Relaxed structures: Cu2GeP2Cl2

In Cu2GeP2Cl2, every Ge atom was replaced by Si, Sn or Pb. Each began in the structure of Cu2GeP2Cl2, and the atoms and the lattice relaxed within its symmetry.

Cu2SnP2Cl2 (Fmm2), held on the lattice of Cu2GeP2Cl2, relaxed in PBE (Quantum ESPRESSO):
{"group": "Fmm2", "cell": {"a": 6.464, "b": 7.188, "c": 12.766}, "sites": [["Cl", "8c", 0, 0.2197, 0.1276], ["Cu", "8b", 0.25, 0.25, 0.2659], ["P", "8d", 0.165, 0, 0.8608], ["Sn", "4a", 0, 0, 0.4915]]}
